Crystal record: ScTaC2 (R-3m)

The starting structure is that of ZrC (Fm-3m), with Zr replaced by equal parts of Sc and Ta in one ordered arrangement.

Method
We optimised the atoms and lattice with plane-wave PBEsol in GPAW, keeping the symmetry. We then ran LDA (VASP) on the result. For comparison we relaxed it with the machine-learned potential PET-OMAD-S.

Computing times, on virtual CPUs of a shared server
Method | k-points | One run
PBEsol (GPAW) | 13×13×13 | 3.3 min on 2 CPUs
LDA (VASP) | 13×13×13 | not given
PET-OMAD-S | n/a | under 1 s on 1 CPU
One run is the wall time to compute the 4-atom cell from scratch, at fixed geometry with those k-points, plus any analysis of its bands, orbitals and charges, which differs between methods.

The density of states is a broadened average over interpolated bands, and can be 20% or more from the value at the Fermi level itself. The formation energy's elemental references include diamond-cubic C. The Fermi velocity is from interpolated bands, which at times puts it 10 to 20% too low.

Structure
data_ScTaC2
_symmetry_space_group_name_H-M 'R-3m'
_symmetry_Int_Tables_number 166
_cell_length_a 3.171
_cell_length_b 3.171
_cell_length_c 15.769
_cell_angle_alpha 90
_cell_angle_beta 90
_cell_angle_gamma 120
loop_
_atom_site_label
_atom_site_fract_x
_atom_site_fract_y
_atom_site_fract_z
C1 0 0 0.2546
Sc1 0 0 0.5
Ta1 0 0 0

Properties
Formation energy (eV/atom): PBEsol gives −0.760, PET-OMAD-S gives −0.764
Volume per atom (Å³): PBEsol gives 11.44, PET-OMAD-S gives 11.44
Bulk modulus (GPa): PET-OMAD-S gives 225
Density of states at E_F (states/eV per atom): PBEsol gives 0.15, LDA gives 0.15
Highest phonon at Γ (cm⁻¹): PBEsol gives 717, PET-OMAD-S gives 713
Mean Fermi velocity (10⁵ m/s): LDA gives 5.8

It has no band gap in PBEsol, and the states at the Fermi level are mainly C p and Ta d.

Stability
At 0 K, PBEsol finds no imaginary vibration at the zone centre.